Relaxed structures: MoPAs

One point defect at a time was put into MoPAs: As vacancy; Mo-on-As antisite. The perfect cell has 36 atoms. Its lattice was held, and the atoms relaxed.

A neutral As vacancy in MoPAs (C2/m), 36-atom cell, relaxed in r2SCAN:
35
Lattice="0.5885 4.8876 6.5791 0.5885 -4.8876 6.5791 8.8008 0 -0.01" pbc="T T T"
P 1.119 0 0.196
Mo 6.229 0 1.884
As 8.173 -1.588 2.596
As 8.173 1.588 2.596
As 3.625 0 2.677
As 5.63 -1.624 4.008
As 5.63 1.624 4.008
Mo 7.514 -3.254 4.696
Mo 3.172 -1.671 4.69
Mo 7.455 0 4.667
Mo 3.172 1.671 4.69
Mo 7.514 3.254 4.696
P 3.872 -3.251 6.394
P 8.288 -1.595 6.38
P 3.843 0 6.355
P 8.288 1.595 6.38
P 3.872 3.251 6.394
P 1.739 -1.605 6.719
P 6.104 0 6.737
P 1.739 1.605 6.719
P 6.107 -3.259 6.756
P 6.107 3.259 6.756
Mo 2.432 -3.219 8.438
Mo 2.432 3.219 8.438
Mo 6.886 -1.623 8.452
Mo 2.468 0 8.466
Mo 6.886 1.623 8.452
As 4.35 -1.607 9.159
As 8.754 0 9.166
As 4.35 1.607 9.159
As 1.839 -1.706 10.553
As 6.228 0 10.57
As 1.839 1.706 10.553
Mo 3.702 0 11.262
P 8.847 0 12.996

A neutral As vacancy in MoPAs (C2/m), 36-atom cell, relaxed in PBEsol:
35
Lattice="0.5942 4.8187 6.5404 0.5942 -4.8187 6.5404 8.7641 0 0.001" pbc="T T T"
P 1.119 0 0.188
Mo 6.203 0 1.883
As 8.152 -1.561 2.577
As 3.64 0 2.64
As 8.152 1.561 2.577
As 5.603 -1.6 4.009
As 5.603 1.6 4.009
Mo 7.438 0 4.643
Mo 7.488 -3.208 4.674
Mo 3.158 -1.638 4.661
Mo 3.158 1.638 4.661
Mo 7.488 3.208 4.674
P 3.834 0 6.33
P 3.853 -3.206 6.362
P 8.254 -1.574 6.361
P 8.254 1.574 6.361
P 3.853 3.206 6.362
P 6.093 -3.211 6.717
P 1.742 -1.584 6.682
P 6.095 0 6.704
P 1.742 1.584 6.682
P 6.093 3.211 6.717
Mo 2.437 -3.181 8.394
Mo 6.868 -1.603 8.416
Mo 2.469 0 8.422
Mo 6.868 1.603 8.416
Mo 2.437 3.181 8.394
As 4.353 -1.592 9.089
As 8.741 0 9.105
As 4.353 1.592 9.089
As 1.834 -1.683 10.513
As 6.202 0 10.534
As 1.834 1.683 10.513
Mo 3.697 0 11.194
P 8.82 0 12.932

A neutral Mo-on-As antisite in MoPAs (C2/m), 36-atom cell, relaxed in r2SCAN:
36
Lattice="0.5885 4.8876 6.5791 0.5885 -4.8876 6.5791 8.8008 0 -0.01" pbc="T T T"
P 1.113 0 0.153
Mo 6.231 0 1.875
As 8.191 -1.568 2.626
As 3.67 0 2.635
As 8.191 1.568 2.626
As 5.638 -1.674 3.934
As 5.638 1.674 3.934
Mo 1.228 0 4.066
Mo 7.51 -3.274 4.699
Mo 3.157 -1.654 4.706
Mo 7.482 0 4.652
Mo 3.157 1.654 4.706
Mo 7.51 3.274 4.699
P 3.882 -3.277 6.424
P 8.286 -1.62 6.382
P 3.884 0 6.407
P 8.286 1.62 6.382
P 3.882 3.277 6.424
P 6.106 -3.264 6.738
P 1.686 -1.6 6.721
P 1.686 1.6 6.721
P 6.106 3.264 6.738
P 6.089 0 6.759
Mo 6.879 -1.635 8.446
Mo 2.464 0 8.441
Mo 6.879 1.635 8.446
Mo 2.455 -3.259 8.462
Mo 2.455 3.259 8.462
As 4.348 -1.611 9.145
As 8.74 0 9.147
As 4.348 1.611 9.145
As 1.824 -1.663 10.552
As 6.222 0 10.586
As 1.824 1.663 10.552
Mo 3.702 0 11.279
P 8.854 0 12.996

A neutral Mo-on-As antisite in MoPAs (C2/m), 36-atom cell, relaxed in PBEsol:
36
Lattice="0.5942 4.8187 6.5404 0.5942 -4.8187 6.5404 8.7641 0 0.001" pbc="T T T"
P 1.115 0 0.153
Mo 6.207 0 1.878
As 8.169 -1.542 2.593
As 3.671 0 2.613
As 8.169 1.542 2.593
As 5.609 -1.65 3.942
As 5.609 1.65 3.942
Mo 1.209 0 4.074
Mo 7.449 0 4.626
Mo 7.486 -3.226 4.676
Mo 3.15 -1.638 4.676
Mo 3.15 1.638 4.676
Mo 7.486 3.226 4.676
P 3.867 -3.233 6.394
P 8.251 -1.593 6.357
P 3.866 0 6.375
P 8.251 1.593 6.357
P 3.867 3.233 6.394
P 6.096 -3.217 6.702
P 1.697 -1.572 6.678
P 6.08 0 6.722
P 1.697 1.572 6.678
P 6.096 3.217 6.702
Mo 2.454 -3.211 8.418
Mo 6.862 -1.612 8.41
Mo 2.466 0 8.399
Mo 6.862 1.612 8.41
Mo 2.454 3.211 8.418
As 4.353 -1.589 9.073
As 8.73 0 9.083
As 4.353 1.589 9.073
As 1.818 -1.64 10.511
As 6.2 0 10.546
As 1.818 1.64 10.511
Mo 3.701 0 11.211
P 8.823 0 12.931
